Computed properties of VAlO3 (R3c)

The starting structure is that of Al2O3 (R-3c), with half of the Al replaced by V in one ordered arrangement.

PBE: plane-wave DFT (our DFT code), gave the structure
r2SCAN: meta-GGA DFT (VASP), at the PBE geometry

Computing times, on virtual CPUs of a shared Intel Xeon (Granite Rapids) server
Method | k-points | One run
PBE (our DFT code) | 8×8×8 | 95 s on 2 CPUs
r2SCAN (VASP) | 8×8×8 | not given
HSEsol (our DFT code) | 4×4×4 | 4.1 min on 2 CPUs
One run is the wall time to compute the 10-atom cell from scratch, at fixed geometry with those k-points, plus any analysis of its bands, orbitals and charges, which differs between methods.

The density of states is a broadened average over interpolated bands, and can be 20% or more from the value at the Fermi level itself. The orbitals' densities at the program's own Fermi level add up to more than the PBE density of states. Two such values in three are over 10% too low, and some by half. The spins were started parallel.

The crystal is trigonal (R3c). Its primitive cell in JSON:
{"lattice_angstrom": [[2.4737, 1.4282, 4.4876], [-2.4737, 1.4282, 4.4876], [0.0, -2.8564, 4.4876]], "species": ["O", "O", "O", "O", "O", "O", "Al", "Al", "V", "V"], "fractional": [[0.2702, 0.9346, 0.5444], [0.4346, 0.7702, 0.0444], [0.5444, 0.2702, 0.9346], [0.9346, 0.5444, 0.2702], [0.0444, 0.4346, 0.7702], [0.7702, 0.0444, 0.4346], [0.1491, 0.1491, 0.1491], [0.6491, 0.6491, 0.6491], [0.3517, 0.3517, 0.3517], [0.8517, 0.8517, 0.8517]]}

Property | Method and value
Band gap (eV) | PBE gives 0.00, r2SCAN gives 0.46
Formation energy (eV/atom) | PBE gives −2.533
Spin moment per atom (μB) | PBE gives 0.40, r2SCAN gives 0.40
Volume per atom (Å³) | PBE gives 9.51
Density of states within 0.4 eV of E_F (states/eV per atom) | PBE gives 0.55

It has no band gap in PBE, and the states at the Fermi level are mainly V d. Local-orbital PBE in the program CP2K has no result, as it didn't converge within the allowed steps.